Relaxed structures: AlBN2

One point defect at a time was put into AlBN2: N vacancy (site 1 of 4); Al vacancy (site 2 of 2). The perfect cell has 32 atoms. Its lattice was held, and the atoms relaxed.

A neutral N vacancy (site 1 of 4) in AlBN2 (R3m), 32-atom cell, spin-polarized, relaxed in r2SCAN (VASP):
{"group": "R3m", "cell": {"a": 5.695, "c": 27.897}, "sites": [["Al", "3a", 0, 0, 0.7571], ["Al", "3a", 0, 0, 0.9948], ["Al", "9b", 0.1669, 0.3338, 0.0885], ["Al", "9b", 0.1744, 0.3487, 0.3285], ["B", "3a", 0, 0, 0.2432], ["B", "3a", 0, 0, 0.5025], ["B", "9b", 0.0002, 0.5001, 0.2429], ["B", "9b", 0.1675, 0.335, 0.8362], ["N", "3a", 0, 0, 0.1885], ["N", "3a", 0, 0, 0.448], ["N", "3a", 0, 0, 0.928], ["N", "9b", 0.0004, 0.5002, 0.1883], ["N", "9b", 0.0026, 0.5013, 0.9279], ["N", "9b", 0.1667, 0.3335, 0.022], ["N", "9b", 0.1682, 0.3363, 0.782]]}

A neutral N vacancy (site 1 of 4) in AlBN2 (R3m), 32-atom cell, spin-polarized, relaxed in PBE (Quantum ESPRESSO):
{"group": "R3m", "cell": {"a": 5.723, "c": 28.08}, "sites": [["Al", "3a", 0, 0, 0.7565], ["Al", "3a", 0, 0, 0.9947], ["Al", "9b", 0.1669, 0.3339, 0.0886], ["Al", "9b", 0.1745, 0.3489, 0.3284], ["B", "3a", 0, 0, 0.243], ["B", "3a", 0, 0, 0.5026], ["B", "9b", 0.0001, 0.5, 0.2428], ["B", "9b", 0.1672, 0.3343, 0.8363], ["N", "3a", 0, 0, 0.1885], ["N", "3a", 0, 0, 0.4485], ["N", "3a", 0, 0, 0.9277], ["N", "9b", 0.0002, 0.5001, 0.1884], ["N", "9b", 0.0022, 0.5011, 0.9276], ["N", "9b", 0.1668, 0.3335, 0.0221], ["N", "9b", 0.1679, 0.3358, 0.7823]]}

A neutral Al vacancy (site 2 of 2) in AlBN2 (R3m), 32-atom cell, relaxed in r2SCAN (VASP):
{"group": "R3m", "cell": {"a": 5.695, "c": 27.897}, "sites": [["Al", "3a", 0, 0, 0.9961], ["Al", "9b", 0.1672, 0.3345, 0.3294], ["Al", "9b", 0.1692, 0.3384, 0.0871], ["B", "3a", 0, 0, 0.2438], ["B", "3a", 0, 0, 0.5019], ["B", "9b", 0.0098, 0.5049, 0.5024], ["B", "9b", 0.1668, 0.3336, 0.5768], ["N", "3a", 0, 0, 0.1897], ["N", "3a", 0, 0, 0.4481], ["N", "3a", 0, 0, 0.6834], ["N", "3a", 0, 0, 0.9286], ["N", "9b", 0.0011, 0.5006, 0.9279], ["N", "9b", 0.1669, 0.3337, 0.0219], ["N", "9b", 0.1675, 0.3349, 0.5218], ["N", "9b", 0.1747, 0.3494, 0.7837]]}

A neutral Al vacancy (site 2 of 2) in AlBN2 (R3m), 32-atom cell, relaxed in PBE (Quantum ESPRESSO):
{"group": "R3m", "cell": {"a": 5.723, "c": 28.08}, "sites": [["Al", "3a", 0, 0, 0.9959], ["Al", "9b", 0.1671, 0.3343, 0.3291], ["Al", "9b", 0.169, 0.3381, 0.0873], ["B", "3a", 0, 0, 0.2437], ["B", "3a", 0, 0, 0.5021], ["B", "9b", 0.0093, 0.5046, 0.5026], ["B", "9b", 0.1668, 0.3337, 0.5767], ["N", "3a", 0, 0, 0.1897], ["N", "3a", 0, 0, 0.4486], ["N", "3a", 0, 0, 0.6834], ["N", "3a", 0, 0, 0.9283], ["N", "9b", 0.0013, 0.5006, 0.9275], ["N", "9b", 0.1669, 0.3338, 0.022], ["N", "9b", 0.1675, 0.335, 0.5218], ["N", "9b", 0.1742, 0.3483, 0.784]]}
